Na3Ca3NiAs4 (P63mc)

The starting structure is that of Na3Ca3AlAs4 (P63mc), with Al replaced by Ni.

VASP relaxed the atoms and the lattice in PBE, with PBE PAW potentials (Na_pv, Ca_pv, Ni_pv, As), a 520 eV cutoff, Gaussian smearing of 0.1 eV and 3×3×4 k-points along the computed cell's own vectors. The spins are collinear and spin–orbit coupling is left out, so no moment has an orbital part. An atom's moment is the part within a sphere round it, so the atoms' moments needn't add up to the cell's.

Computing times, on virtual CPUs of a shared Intel Xeon server
Method | k-points | Work | Runs | Total CPU time
PBE (VASP) | 3×3×4 | 1 cell of 22 atoms, relaxed | 4 | 2 h
A total includes any relaxation, mostly from another method's geometry, and further runs for band edges, spin states, other properties or references, whose cells and meshes can differ.

The PBE formation energy is against the pure elements, each relaxed by the same method, and has no fitted corrections. In a test on known compounds, such values lay typically 0.05 eV per atom from measured enthalpies, and over 0.18 in one case of ten. It doesn't show whether the crystal is stable against other compounds.

Net spin moment of the 22-atom cell: PBE gives 0.00 μB
Formation energy: PBE gives −0.729 eV/atom
Volume: PBE gives 24.36 Å³ per atom

In PBE the state given has no atom with a moment of 0.1 μB or more, and no gap or one of under 0.1 eV. Its spins started with sizes of 1.5 μB on Ni. The crystal was first relaxed from a start with parallel spins, and one other pattern of signs was then tried at that geometry. That ended with much the same moments as the first. An order that wasn't tried may lie lower. The relaxation kept the symmetry of the atoms and their starting spins. Any distortions of under 0.02 Å were then averaged out.

The crystal is hexagonal (P63mc). Its 22-atom cell in extended XYZ format, in Å:
22
Lattice="9.3527 0 0 -4.6764 8.0997 0 0 0 7.0732" pbc="T T T"
Na 4.676 5.956 4.819
Na -2.82 7.028 1.282
Na 2.82 7.028 1.282
Na 1.856 1.072 4.819
Na 7.497 1.072 4.819
Na 0 2.143 1.282
Ca 6.733 3.887 7.069
Ca -2.057 4.212 3.532
Ca 2.057 4.212 3.532
Ca 4.676 0.325 7.069
Ca 0 7.775 3.532
Ca 2.62 3.887 7.069
Ni 4.676 2.7 2.575
Ni 0 5.4 6.111
As 4.676 4.956 1.963
As -1.954 6.528 5.5
As 1.954 6.528 5.5
As 2.722 1.572 1.963
As 6.63 1.572 1.963
As 0 3.144 5.5
As 4.676 2.7 4.965
As 0 5.4 1.429

Spin moments in μB, in the same order of atoms:
PBE: 0.00 0.00 0.00 0.00 0.00 0.00 0.00 0.00 0.00 0.00 0.00 0.00 0.00 0.00 0.00 0.00 0.00 0.00 0.00 0.00 0.00 0.00